Relaxed structures: CH4

Hydrostatic pressure was applied to CH4. The atoms and the lattice relaxed at each pressure.

CH4 (C2/c), relaxed in HSE06+D3 (VASP):
{"group": "C2/c", "cell": {"a": 7.244, "b": 3.851, "c": 7.122, "beta": 114.91}, "sites": [["C", "4e", 0, 0.2194, 0.25], ["H", "8f", 0.0943, 0.0561, 0.3798], ["H", "8f", 0.0966, 0.3831, 0.2042]]}

CH4 (C2/c), relaxed in rVV10 (our DFT code):
{"group": "C2/c", "cell": {"a": 7.092, "b": 3.83, "c": 7.019, "beta": 114.38}, "sites": [["C", "4e", 0, 0.2217, 0.25], ["H", "8f", 0.0962, 0.0565, 0.3816], ["H", "8f", 0.0991, 0.3872, 0.2026]]}

CH4 (C2/c), relaxed in r2SCAN+D3(BJ) (our DFT code):
{"group": "C2/c", "cell": {"a": 7.219, "b": 3.821, "c": 7.097, "beta": 115.46}, "sites": [["C", "4e", 0, 0.2193, 0.25], ["H", "8f", 0.094, 0.0548, 0.3816], ["H", "8f", 0.0983, 0.3842, 0.2065]]}

CH4 (C2/c), relaxed in PBEsol+D3(BJ) (GPAW):
{"group": "C2/c", "cell": {"a": 6.813, "b": 3.686, "c": 6.81, "beta": 114.79}, "sites": [["C", "4e", 0, 0.2216, 0.25], ["H", "8f", 0.0975, 0.0493, 0.3883], ["H", "8f", 0.1068, 0.3946, 0.206]]}

CH4 (C2/c), at 2 GPa, relaxed in HSE06+D3 (VASP):
{"group": "C2/c", "cell": {"a": 6.755, "b": 3.598, "c": 6.728, "beta": 119.5}, "sites": [["C", "4e", 0, 0.4023, 0.25], ["H", "8f", 0.0132, 0.2281, 0.3877], ["H", "8f", 0.1503, 0.4231, 0.8133]]}

CH4 (C2/c), at 2 GPa, relaxed in rVV10 (our DFT code):
{"group": "C2/c", "cell": {"a": 6.757, "b": 3.578, "c": 6.674, "beta": 119.73}, "sites": [["C", "4e", 0, 0.1006, 0.25], ["H", "8f", 0.0084, 0.277, 0.3876], ["H", "8f", 0.1518, 0.0762, 0.8194]]}

CH4 (C2/c), at 2 GPa, relaxed in r2SCAN+D3(BJ) (our DFT code):
{"group": "C2/c", "cell": {"a": 6.731, "b": 3.554, "c": 6.714, "beta": 119.49}, "sites": [["C", "4e", 0, 0.4097, 0.25], ["H", "8f", 0.0214, 0.2336, 0.3912], ["H", "8f", 0.1497, 0.4132, 0.8059]]}

CH4 (C2/c), at 4 GPa, relaxed in HSE06+D3 (VASP):
{"group": "C2/c", "cell": {"a": 6.533, "b": 3.473, "c": 6.5, "beta": 119.61}, "sites": [["C", "4e", 0, 0.4048, 0.25], ["H", "8f", 0.0158, 0.2246, 0.3932], ["H", "8f", 0.155, 0.4145, 0.814]]}

CH4 (C2/c), at 4 GPa, relaxed in rVV10 (our DFT code):
{"group": "C2/c", "cell": {"a": 6.554, "b": 3.465, "c": 6.454, "beta": 119.62}, "sites": [["C", "4e", 0, 0.1003, 0.25], ["H", "8f", 0.0111, 0.2822, 0.3931], ["H", "8f", 0.1559, 0.082, 0.8191]]}

CH4 (C2/c), at 4 GPa, relaxed in r2SCAN+D3(BJ) (our DFT code):
{"group": "C2/c", "cell": {"a": 6.528, "b": 3.44, "c": 6.472, "beta": 119.6}, "sites": [["C", "4e", 0, 0.4077, 0.25], ["H", "8f", 0.0202, 0.226, 0.3955], ["H", "8f", 0.1544, 0.4096, 0.8101]]}

CH4 (C2/c), at 6 GPa, relaxed in HSE06+D3 (VASP):
{"group": "C2/c", "cell": {"a": 6.388, "b": 3.386, "c": 6.333, "beta": 119.65}, "sites": [["C", "4e", 0, 0.4048, 0.25], ["H", "8f", 0.0163, 0.2204, 0.3968], ["H", "8f", 0.1583, 0.41, 0.8156]]}

CH4 (C2/c), at 6 GPa, relaxed in rVV10 (our DFT code):
{"group": "C2/c", "cell": {"a": 6.423, "b": 3.389, "c": 6.311, "beta": 119.71}, "sites": [["C", "4e", 0, 0.0995, 0.25], ["H", "8f", 0.0121, 0.2852, 0.3964], ["H", "8f", 0.159, 0.0866, 0.8203]]}

CH4 (C2/c), at 6 GPa, relaxed in r2SCAN+D3(BJ) (our DFT code):
{"group": "C2/c", "cell": {"a": 6.391, "b": 3.363, "c": 6.316, "beta": 119.7}, "sites": [["C", "4e", 0, 0.0927, 0.25], ["H", "8f", 0.02, 0.2783, 0.3986], ["H", "8f", 0.1577, 0.094, 0.8125]]}

CH4 (C2/c), at 8 GPa, relaxed in HSE06+D3 (VASP):
{"group": "C2/c", "cell": {"a": 6.28, "b": 3.319, "c": 6.206, "beta": 119.64}, "sites": [["C", "4e", 0, 0.0953, 0.25], ["H", "8f", 0.0169, 0.2832, 0.3996], ["H", "8f", 0.1607, 0.0936, 0.8166]]}

CH4 (C2/c), at 8 GPa, relaxed in rVV10 (our DFT code):
{"group": "C2/c", "cell": {"a": 6.325, "b": 3.331, "c": 6.203, "beta": 119.84}, "sites": [["C", "4e", 0, 0.0989, 0.25], ["H", "8f", 0.0122, 0.2876, 0.3987], ["H", "8f", 0.1613, 0.0903, 0.8219]]}

CH4 (C2/c), at 8 GPa, relaxed in r2SCAN+D3(BJ) (our DFT code):
{"group": "C2/c", "cell": {"a": 6.29, "b": 3.306, "c": 6.202, "beta": 119.87}, "sites": [["C", "4e", 0, 0.0925, 0.25], ["H", "8f", 0.02, 0.2807, 0.4011], ["H", "8f", 0.1603, 0.0972, 0.8146]]}

CH4 (C2/c), at 8 GPa, relaxed in PBEsol+D3(BJ) (GPAW):
{"group": "C2/c", "cell": {"a": 6.134, "b": 3.243, "c": 6.063, "beta": 119.29}, "sites": [["C", "4e", 0, 0.4068, 0.25], ["H", "8f", 0.0227, 0.2123, 0.4069], ["H", "8f", 0.1651, 0.3972, 0.8134]]}

CH4 (C2/c), at 8 GPa, relaxed in LDA (SIESTA):
{"group": "C2/c", "cell": {"a": 6.016, "b": 3.255, "c": 5.985, "beta": 117.51}, "sites": [["C", "4e", 0, 0.4013, 0.25], ["H", "8f", 0.0299, 0.2043, 0.4137], ["H", "8f", 0.168, 0.3992, 0.8034]]}
